Tetragonal Sc5P4S from first principles

Sc5P4S was modelled from Sc5Sb4S (I4/mmm) by replacing Sb by P.

Structure relaxed by r2SCAN in our DFT code. Relaxed separately: PBEsol (our DFT code) and the machine-learned potential PET-OMat-S.

Computing times, on virtual CPUs of a shared Intel Xeon server
Method | k-points | One run
r2SCAN (our DFT code) | 8×8×8 | 98 s on 1 CPU
PBEsol (our DFT code) | 8×8×8 | 73 s on 1 CPU
HLE17 (VASP) | 8×8×8 | not given
r2SCAN+SOC (our DFT code) | 8×8×8 | 1.8 min on 2 CPUs
HSE06 (our DFT code) | 8×8×8 | 62 s on 12 CPUs
PET-OMat-S | n/a | under 1 s on 1 CPU
One run is the wall time to compute the 10-atom cell from scratch, at fixed geometry with those k-points, plus any analysis of its bands, orbitals and charges, which differs between methods.

The formation energy's elemental references include orthorhombic P and the S8 molecule. The density of states is a broadened average over interpolated bands, and can be 20% or more from the value at the Fermi level itself.

Property | r2SCAN | PBEsol | PET-OMat-S
Formation energy (eV/atom) | −1.840 | −1.687 | −1.613
Volume per atom (Å³) | 18.58 | 17.88 | 18.60
Bulk modulus (GPa) | 103 | 105 | 94
Density of states at E_F (states/eV per atom) | 0.19 | 0.20 | n/a
Shear modulus (GPa) | 73 | 70 | 61
Debye temperature from elasticity (K) | 575 | 562 | 525
Highest phonon at Γ (cm⁻¹) | n/a | 339 | 319

It has no band gap in r2SCAN, and the states at the Fermi level are mainly Sc d. It has none in HSE06 either.

At 0 K, PBEsol finds no imaginary vibration at the zone centre.

The crystal is tetragonal (I4/mmm). Its primitive cell in POSCAR format:
Sc5P4S
1.0
0 -3.7458 0
-3.7458 0 0
1.8729 -1.8729 -13.2389
S Sc P
1 5 4
Direct
0.5 0.5 0
0 0 0
0.2002 0.7998 0.5995
0.7998 0.2002 0.4005
0.3985 0.6015 0.203
0.6015 0.3985 0.797
0.0986 0.9014 0.8029
0.9014 0.0986 0.1971
0.3002 0.6998 0.3996
0.6998 0.3002 0.6004